Relaxed structures: Rh2PdAuNi4Ge4

Biaxial strain was applied to Rh2PdAuNi4Ge4 in the (001) plane. Positive strain is tensile. The atoms and the rest of the lattice relaxed, so that the only stress is the imposed one.

Rh2PdAuNi4Ge4 (I4mm), relaxed in r2SCAN+SOC:
{"group": "I4mm", "cell": {"a": 5.09, "c": 12.436}, "sites": [["Au", "2a", 0, 0, 0.3184], ["Ge", "2a", 0, 0, 0.1195], ["Ge", "2a", 0, 0, 0.6269], ["Ge", "4b", 0, 0.5, 0.3765], ["Ni", "8c", 0.2482, 0.2482, 0.5002], ["Pd", "2a", 0, 0, 0.8225], ["Rh", "4b", 0, 0.5, 0.18]]}

Rh2PdAuNi4Ge4 (I4mm), relaxed in HSEsol:
{"group": "I4mm", "cell": {"a": 5.006, "c": 12.382}, "sites": [["Au", "2a", 0, 0, 0.3173], ["Ge", "2a", 0, 0, 0.1187], ["Ge", "2a", 0, 0, 0.6268], ["Ge", "4b", 0, 0.5, 0.3773], ["Ni", "8c", 0.248, 0.248, 0.4999], ["Pd", "2a", 0, 0, 0.8214], ["Rh", "4b", 0, 0.5, 0.1813]]}

Rh2PdAuNi4Ge4 (I4mm), -0.8% biaxial strain in the (001) plane, relaxed in r2SCAN:
{"group": "I4mm", "cell": {"a": 5.051, "c": 12.534}, "sites": [["Au", "2a", 0, 0, 0.3175], ["Ge", "2a", 0, 0, 0.1196], ["Ge", "2a", 0, 0, 0.6271], ["Ge", "4b", 0, 0.5, 0.3765], ["Ni", "8c", 0.2482, 0.2482, 0.5002], ["Pd", "2a", 0, 0, 0.8218], ["Rh", "4b", 0, 0.5, 0.1805]]}

Rh2PdAuNi4Ge4 (I4mm), -0.8% biaxial strain in the (001) plane, relaxed in PBEsol:
{"group": "I4mm", "cell": {"a": 5.016, "c": 12.531}, "sites": [["Au", "2a", 0, 0, 0.3174], ["Ge", "2a", 0, 0, 0.1202], ["Ge", "2a", 0, 0, 0.6274], ["Ge", "4b", 0, 0.5, 0.3761], ["Ni", "8c", 0.2483, 0.2483, 0.5002], ["Pd", "2a", 0, 0, 0.8216], ["Rh", "4b", 0, 0.5, 0.1806]]}

Rh2PdAuNi4Ge4 (I4mm), -0.8% biaxial strain in the (001) plane, relaxed in r2SCAN+SOC:
{"group": "I4mm", "cell": {"a": 5.049, "c": 12.532}, "sites": [["Au", "2a", 0, 0, 0.3176], ["Ge", "2a", 0, 0, 0.1198], ["Ge", "2a", 0, 0, 0.6271], ["Ge", "4b", 0, 0.5, 0.3765], ["Ni", "8c", 0.2483, 0.2483, 0.5002], ["Pd", "2a", 0, 0, 0.8218], ["Rh", "4b", 0, 0.5, 0.1806]]}

Rh2PdAuNi4Ge4 (I4mm), -0.8% biaxial strain in the (001) plane, relaxed in HSE06:
{"group": "I4mm", "cell": {"a": 5.013, "c": 12.586}, "sites": [["Au", "2a", 0, 0, 0.3164], ["Ge", "2a", 0, 0, 0.1191], ["Ge", "2a", 0, 0, 0.6271], ["Ge", "4b", 0, 0.5, 0.3771], ["Ni", "8c", 0.2481, 0.2481, 0.5], ["Pd", "2a", 0, 0, 0.8208], ["Rh", "4b", 0, 0.5, 0.1818]]}

Rh2PdAuNi4Ge4 (I4mm), -0.8% biaxial strain in the (001) plane, relaxed in HSEsol:
{"group": "I4mm", "cell": {"a": 4.966, "c": 12.475}, "sites": [["Au", "2a", 0, 0, 0.3166], ["Ge", "2a", 0, 0, 0.119], ["Ge", "2a", 0, 0, 0.6269], ["Ge", "4b", 0, 0.5, 0.3772], ["Ni", "8c", 0.2481, 0.2481, 0.5], ["Pd", "2a", 0, 0, 0.8209], ["Rh", "4b", 0, 0.5, 0.1817]]}

Rh2PdAuNi4Ge4 (I4mm), +0.8% biaxial strain in the (001) plane, relaxed in r2SCAN:
{"group": "I4mm", "cell": {"a": 5.132, "c": 12.348}, "sites": [["Au", "2a", 0, 0, 0.3192], ["Ge", "2a", 0, 0, 0.119], ["Ge", "2a", 0, 0, 0.6268], ["Ge", "4b", 0, 0.5, 0.3767], ["Ni", "8c", 0.2481, 0.2481, 0.5002], ["Pd", "2a", 0, 0, 0.8231], ["Rh", "4b", 0, 0.5, 0.1794]]}

Rh2PdAuNi4Ge4 (I4mm), +0.8% biaxial strain in the (001) plane, relaxed in PBEsol:
{"group": "I4mm", "cell": {"a": 5.097, "c": 12.341}, "sites": [["Au", "2a", 0, 0, 0.3193], ["Ge", "2a", 0, 0, 0.1197], ["Ge", "2a", 0, 0, 0.6272], ["Ge", "4b", 0, 0.5, 0.3762], ["Ni", "8c", 0.2482, 0.2482, 0.5002], ["Pd", "2a", 0, 0, 0.823], ["Rh", "4b", 0, 0.5, 0.1793]]}

Rh2PdAuNi4Ge4 (I4mm), +0.8% biaxial strain in the (001) plane, relaxed in r2SCAN+SOC:
{"group": "I4mm", "cell": {"a": 5.131, "c": 12.344}, "sites": [["Au", "2a", 0, 0, 0.3193], ["Ge", "2a", 0, 0, 0.1192], ["Ge", "2a", 0, 0, 0.6267], ["Ge", "4b", 0, 0.5, 0.3767], ["Ni", "8c", 0.2481, 0.2481, 0.5001], ["Pd", "2a", 0, 0, 0.8231], ["Rh", "4b", 0, 0.5, 0.1794]]}

Rh2PdAuNi4Ge4 (I4mm), +0.8% biaxial strain in the (001) plane, relaxed in HSE06:
{"group": "I4mm", "cell": {"a": 5.093, "c": 12.405}, "sites": [["Au", "2a", 0, 0, 0.3179], ["Ge", "2a", 0, 0, 0.1183], ["Ge", "2a", 0, 0, 0.6267], ["Ge", "4b", 0, 0.5, 0.3773], ["Ni", "8c", 0.2479, 0.2479, 0.4999], ["Pd", "2a", 0, 0, 0.8219], ["Rh", "4b", 0, 0.5, 0.181]]}

Rh2PdAuNi4Ge4 (I4mm), +0.8% biaxial strain in the (001) plane, relaxed in HSEsol:
{"group": "I4mm", "cell": {"a": 5.046, "c": 12.292}, "sites": [["Au", "2a", 0, 0, 0.318], ["Ge", "2a", 0, 0, 0.1182], ["Ge", "2a", 0, 0, 0.6266], ["Ge", "4b", 0, 0.5, 0.3774], ["Ni", "8c", 0.2479, 0.2479, 0.4999], ["Pd", "2a", 0, 0, 0.822], ["Rh", "4b", 0, 0.5, 0.1808]]}

Rh2PdAuNi4Ge4 (I4mm), +1.6% biaxial strain in the (001) plane, relaxed in r2SCAN:
{"group": "I4mm", "cell": {"a": 5.173, "c": 12.259}, "sites": [["Au", "2a", 0, 0, 0.3199], ["Ge", "2a", 0, 0, 0.1186], ["Ge", "2a", 0, 0, 0.6266], ["Ge", "4b", 0, 0.5, 0.3769], ["Ni", "8c", 0.248, 0.248, 0.5002], ["Pd", "2a", 0, 0, 0.8238], ["Rh", "4b", 0, 0.5, 0.1788]]}

Rh2PdAuNi4Ge4 (I4mm), +1.6% biaxial strain in the (001) plane, relaxed in PBEsol:
{"group": "I4mm", "cell": {"a": 5.138, "c": 12.251}, "sites": [["Au", "2a", 0, 0, 0.3201], ["Ge", "2a", 0, 0, 0.1193], ["Ge", "2a", 0, 0, 0.627], ["Ge", "4b", 0, 0.5, 0.3764], ["Ni", "8c", 0.2481, 0.2481, 0.5002], ["Pd", "2a", 0, 0, 0.8238], ["Rh", "4b", 0, 0.5, 0.1786]]}

Rh2PdAuNi4Ge4 (I4mm), +1.6% biaxial strain in the (001) plane, relaxed in r2SCAN+SOC:
{"group": "I4mm", "cell": {"a": 5.171, "c": 12.254}, "sites": [["Au", "2a", 0, 0, 0.32], ["Ge", "2a", 0, 0, 0.1188], ["Ge", "2a", 0, 0, 0.6265], ["Ge", "4b", 0, 0.5, 0.3769], ["Ni", "8c", 0.248, 0.248, 0.5001], ["Pd", "2a", 0, 0, 0.8238], ["Rh", "4b", 0, 0.5, 0.1788]]}

Rh2PdAuNi4Ge4 (I4mm), +1.6% biaxial strain in the (001) plane, relaxed in HSE06:
{"group": "I4mm", "cell": {"a": 5.134, "c": 12.316}, "sites": [["Au", "2a", 0, 0, 0.3185], ["Ge", "2a", 0, 0, 0.1178], ["Ge", "2a", 0, 0, 0.6265], ["Ge", "4b", 0, 0.5, 0.3775], ["Ni", "8c", 0.2478, 0.2478, 0.4999], ["Pd", "2a", 0, 0, 0.8225], ["Rh", "4b", 0, 0.5, 0.1806]]}

Rh2PdAuNi4Ge4 (I4mm), +1.6% biaxial strain in the (001) plane, relaxed in HSEsol:
{"group": "I4mm", "cell": {"a": 5.086, "c": 12.203}, "sites": [["Au", "2a", 0, 0, 0.3187], ["Ge", "2a", 0, 0, 0.1178], ["Ge", "2a", 0, 0, 0.6264], ["Ge", "4b", 0, 0.5, 0.3776], ["Ni", "8c", 0.2478, 0.2478, 0.4999], ["Pd", "2a", 0, 0, 0.8226], ["Rh", "4b", 0, 0.5, 0.1804]]}

Rh2PdAuNi4Ge4 (I4mm), +1.6% biaxial strain in the (001) plane, other dimensions held, relaxed in r2SCAN:
{"group": "I4mm", "cell": {"a": 5.173, "c": 12.439}, "sites": [["Au", "2a", 0, 0, 0.319], ["Ge", "2a", 0, 0, 0.1187], ["Ge", "2a", 0, 0, 0.6266], ["Ge", "4b", 0, 0.5, 0.3769], ["Ni", "8c", 0.248, 0.248, 0.5002], ["Pd", "2a", 0, 0, 0.823], ["Rh", "4b", 0, 0.5, 0.1796]]}

Rh2PdAuNi4Ge4 (I4mm), +1.6% biaxial strain in the (001) plane, other dimensions held, relaxed in PBEsol:
{"group": "I4mm", "cell": {"a": 5.138, "c": 12.434}, "sites": [["Au", "2a", 0, 0, 0.3191], ["Ge", "2a", 0, 0, 0.1195], ["Ge", "2a", 0, 0, 0.627], ["Ge", "4b", 0, 0.5, 0.3763], ["Ni", "8c", 0.2482, 0.2482, 0.5003], ["Pd", "2a", 0, 0, 0.8229], ["Rh", "4b", 0, 0.5, 0.1794]]}

Rh2PdAuNi4Ge4 (I4mm), +1.6% biaxial strain in the (001) plane, other dimensions held, relaxed in r2SCAN+SOC:
{"group": "I4mm", "cell": {"a": 5.171, "c": 12.436}, "sites": [["Au", "2a", 0, 0, 0.3191], ["Ge", "2a", 0, 0, 0.1189], ["Ge", "2a", 0, 0, 0.6266], ["Ge", "4b", 0, 0.5, 0.3768], ["Ni", "8c", 0.2481, 0.2481, 0.5002], ["Pd", "2a", 0, 0, 0.823], ["Rh", "4b", 0, 0.5, 0.1796]]}

Rh2PdAuNi4Ge4 (I4mm), +1.6% biaxial strain in the (001) plane, other dimensions held, relaxed in HSE06:
{"group": "I4mm", "cell": {"a": 5.134, "c": 12.494}, "sites": [["Au", "2a", 0, 0, 0.3177], ["Ge", "2a", 0, 0, 0.118], ["Ge", "2a", 0, 0, 0.6266], ["Ge", "4b", 0, 0.5, 0.3774], ["Ni", "8c", 0.2479, 0.2479, 0.4999], ["Pd", "2a", 0, 0, 0.8218], ["Rh", "4b", 0, 0.5, 0.1813]]}

Rh2PdAuNi4Ge4 (I4mm), +1.6% biaxial strain in the (001) plane, other dimensions held, relaxed in HSEsol:
{"group": "I4mm", "cell": {"a": 5.086, "c": 12.383}, "sites": [["Au", "2a", 0, 0, 0.3178], ["Ge", "2a", 0, 0, 0.118], ["Ge", "2a", 0, 0, 0.6265], ["Ge", "4b", 0, 0.5, 0.3775], ["Ni", "8c", 0.2479, 0.2479, 0.4999], ["Pd", "2a", 0, 0, 0.8219], ["Rh", "4b", 0, 0.5, 0.181]]}
